Monoclinic In2B2AsBi3 from first principles

In2B2AsBi3 was modelled from Ga4AsSb3 (I-42m) by replacing Sb by Bi, then replacing 50% of the Ga by B in an ordered pattern, then replacing Ga by In.

How was it computed?
We optimised the atoms and lattice with plane-wave r2SCAN, keeping the symmetry. For comparison we relaxed it with PBEsol and the machine-learned potential SevenNet-0.

Computing times, on virtual CPUs of a shared AMD EPYC server
Method | k-points | One run
r2SCAN | 8×8×8 | 3.6 min on 1 CPU
PBEsol | 8×8×8 | 2.5 min on 1 CPU
r2SCAN+SOC | 8×8×8 | 2.3 min on 4 CPUs
HSE06 | 8×8×8 | 74 s on 16 CPUs
SevenNet-0 | n/a | under 1 s on 1 CPU
One run is the wall time to compute the 8-atom cell from scratch, at fixed geometry with those k-points, plus any analysis of its bands, orbitals and charges, which differs between methods.

The density of states is a broadened average over interpolated bands, and can be 20% or more from the value at the Fermi level itself.

Where are the atoms?
The crystal is monoclinic (C2). Its primitive cell in extended XYZ format, in Å:
8
Lattice="-3.0546 3.104 5.6917 3.0546 -2.9276 5.6047 3.0546 2.9276 -5.6047" pbc="T T T"
In 4.445 1.568 -1.322
In 1.39 1.536 7.014
B 1.638 1.686 1.327
B 1.638 4.346 -1.24
As 2.632 3.016 0.043
Bi 0.444 0 0
Bi 3.07 0.463 2.84
Bi 0.016 2.641 2.851

What does the calculation predict?
Property | Method and value
Formation energy (eV/atom) | r2SCAN gives 0.331, PBEsol gives 0.402, SevenNet-0 gives 0.387
Volume per atom (Å³) | r2SCAN gives 26.01, PBEsol gives 25.48, SevenNet-0 gives 25.27
Bulk modulus (GPa) | PBEsol gives 59
Density of states at E_F (states/eV per atom) | r2SCAN gives 0.03, PBEsol gives 0.05
Shear modulus (GPa) | PBEsol gives 30
Debye temperature from elasticity (K) | PBEsol gives 221
Highest phonon at Γ (cm⁻¹) | r2SCAN gives 529, PBEsol gives 545, SevenNet-0 gives 584

It has no band gap in r2SCAN.

What is known of its stability?
At 0 K, r2SCAN finds no imaginary vibration at the zone centre, though SevenNet-0 finds almost no stiffness against one strain. In r2SCAN it is unstable against its elements.